CaAg2ZnF8 (C2/m)

The starting structure is a calculated one from the Alexandria database (agm004910267).

Our DFT code relaxed the cell in r2SCAN, with our DFT code's soft PAW datasets, plane waves to 500 eV, Gaussian smearing of 0.1 eV. A copy was also relaxed with PBEsol (our DFT code) and the machine-learned potential PET-MAD-S 1.6.

Computing times, on virtual CPUs of a shared AMD EPYC server
Method | k-points | One run
r2SCAN (our DFT code) | 7×7×5 | 90 s on 1 CPU
r2SCAN (VASP) | 7×7×5 | not given
PBEsol (our DFT code) | 7×7×5 | 51 s on 1 CPU
r2SCAN+SOC (our DFT code) | 7×7×5 | 2.1 min on 4 CPUs
HSE06 (our DFT code) | 7×7×5 | 2.2 min on 8 CPUs
HSE03 (our DFT code) | 7×7×5 | 2.1 min on 8 CPUs
PET-MAD-S 1.6 | n/a | under 1 s on 1 CPU
One run is the wall time to compute the 12-atom cell from scratch, at fixed geometry with those k-points, plus any analysis of its bands, orbitals and charges, which differs between methods.

The density of states is a broadened average over interpolated bands, and can be 20% or more from the value at the Fermi level itself.

The crystal is monoclinic (C2/m). Its primitive cell in fractional coordinates:
a, b, c = 4.985, 4.985, 6.944 Å; α, β, γ = 86.33°, 86.33°, 87.39°
F 0.1905 0.8111 0.7269
F 0.8095 0.1889 0.2731
F 0.1889 0.8095 0.2731
F 0.8111 0.1905 0.7269
F 0.2733 0.2733 0.4825
F 0.7267 0.7267 0.5175
F 0.3083 0.3083 0.9729
F 0.6917 0.6917 0.0271
Ca 0 0 0
Zn 0 0 0.5
Ag 0.4904 0.4904 0.2633
Ag 0.5096 0.5096 0.7367

Property | r2SCAN | PBEsol | PET-MAD-S 1.6
Formation energy (eV/atom) | −2.281 | −2.046 | −2.299
Volume per atom (Å³) | 14.31 | 14.28 | 14.32
Bulk modulus (GPa) | n/a | 73 | 73
Density of states within 0.4 eV of E_F (states/eV per atom) | 0.41 | 0.40 | n/a
Shear modulus (GPa) | n/a | 18 | 19
Debye temperature from elasticity (K) | n/a | 278 | 280
Highest phonon at Γ (cm⁻¹) | n/a | 465 | 478

It has no band gap in r2SCAN, and the states at the Fermi level are mainly Ag d and F p. It has none in HSE06 or HSE03 either.

At 0 K, PBEsol finds no imaginary vibration at the zone centre.